Relaxed structures: BaAl4

One point defect at a time was put into BaAl4: Al vacancy (4-fold site); Al vacancy (5-fold site); Ba vacancy. The perfect cell has 45 atoms. Its lattice was held, and the atoms relaxed.

A neutral Al vacancy (4-fold site) in BaAl4 (I4/mmm), 45-atom cell, relaxed in r2SCAN (VASP):
{"group": "I-4m2", "cell": {"a": 13.678, "c": 11.331}, "sites": [["Al", "2a", 0, 0, 0], ["Al", "4f", 0, 0.5, 0.131], ["Al", "8g", 0.1654, 0.1654, 0], ["Al", "8g", 0.1676, 0.1676, 0.5], ["Al", "8i", 0, 0.1665, 0.1346], ["Al", "8i", 0, 0.1706, 0.3758], ["Al", "8i", 0, 0.3335, 0.0002], ["Al", "8i", 0, 0.3369, 0.5009], ["Al", "16j", 0.1656, 0.3329, 0.8692], ["Ba", "2d", 0, 0.5, 0.75], ["Ba", "8h", 0.1665, 0.3335, 0.25], ["Ba", "8i", 0, 0.1665, 0.7444]]}

A neutral Al vacancy (4-fold site) in BaAl4 (I4/mmm), 45-atom cell, relaxed in PBEsol (GPAW):
{"group": "I-4m2", "cell": {"a": 13.551, "c": 11.282}, "sites": [["Al", "2a", 0, 0, 0], ["Al", "4f", 0, 0.5, 0.1319], ["Al", "8g", 0.1649, 0.1649, 0], ["Al", "8g", 0.1685, 0.1685, 0.5], ["Al", "8i", 0, 0.1646, 0.3766], ["Al", "8i", 0, 0.1659, 0.1376], ["Al", "8i", 0, 0.3327, 0.001], ["Al", "8i", 0, 0.3353, 0.4998], ["Al", "16j", 0.1654, 0.3329, 0.8681], ["Ba", "2d", 0, 0.5, 0.75], ["Ba", "8h", 0.1664, 0.3336, 0.25], ["Ba", "8i", 0, 0.1677, 0.7455]]}

A neutral Al vacancy (5-fold site) in BaAl4 (I4/mmm), 45-atom cell, relaxed in r2SCAN (VASP):
{"group": "I4mm", "cell": {"a": 13.678, "c": 11.331}, "sites": [["Al", "2a", 0, 0, 0.2959], ["Al", "4b", 0, 0.5, 0.4164], ["Al", "8c", 0.1659, 0.1659, 0.7864], ["Al", "8c", 0.1678, 0.1678, 0.5484], ["Al", "8d", 0, 0.1611, 0.9166], ["Al", "8d", 0, 0.1673, 0.4206], ["Al", "8d", 0, 0.3287, 0.045], ["Al", "8d", 0, 0.3328, 0.2858], ["Al", "16e", 0.1665, 0.3331, 0.4158], ["Ba", "2a", 0, 0, 0.6612], ["Ba", "8c", 0.1637, 0.1637, 0.166], ["Ba", "8d", 0, 0.3348, 0.665]]}

A neutral Al vacancy (5-fold site) in BaAl4 (I4/mmm), 45-atom cell, relaxed in PBEsol (GPAW):
{"group": "I4mm", "cell": {"a": 13.551, "c": 11.282}, "sites": [["Al", "2a", 0, 0, 0.2817], ["Al", "4b", 0, 0.5, 0.4171], ["Al", "8c", 0.1652, 0.1652, 0.786], ["Al", "8c", 0.1672, 0.1672, 0.5495], ["Al", "8d", 0, 0.1572, 0.9211], ["Al", "8d", 0, 0.1652, 0.418], ["Al", "8d", 0, 0.3285, 0.0462], ["Al", "8d", 0, 0.3327, 0.2842], ["Al", "16e", 0.1664, 0.333, 0.4157], ["Ba", "2a", 0, 0, 0.662], ["Ba", "8c", 0.1657, 0.1657, 0.1665], ["Ba", "8d", 0, 0.3345, 0.6655]]}

A neutral Ba vacancy in BaAl4 (I4/mmm), 45-atom cell, relaxed in r2SCAN (VASP):
{"group": "I4/mmm", "cell": {"a": 13.678, "c": 11.331}, "sites": [["Al", "4d", 0, 0.5, 0.25], ["Al", "4e", 0, 0, 0.3834], ["Al", "16k", 0.1681, 0.3319, 0.25], ["Al", "16m", 0.1634, 0.1634, 0.1176], ["Al", "16n", 0, 0.1641, 0.2499], ["Al", "16n", 0, 0.3326, 0.3808], ["Ba", "8h", 0.1676, 0.1676, 0.5], ["Ba", "8i", 0, 0.3324, 0]]}

A neutral Ba vacancy in BaAl4 (I4/mmm), 45-atom cell, relaxed in PBEsol (GPAW):
{"group": "I4/mmm", "cell": {"a": 13.551, "c": 11.282}, "sites": [["Al", "4d", 0, 0.5, 0.25], ["Al", "4e", 0, 0, 0.3842], ["Al", "16k", 0.168, 0.332, 0.25], ["Al", "16m", 0.1634, 0.1634, 0.1168], ["Al", "16n", 0, 0.165, 0.2506], ["Al", "16n", 0, 0.333, 0.3822], ["Ba", "8h", 0.1676, 0.1676, 0.5], ["Ba", "8i", 0, 0.3324, 0]]}
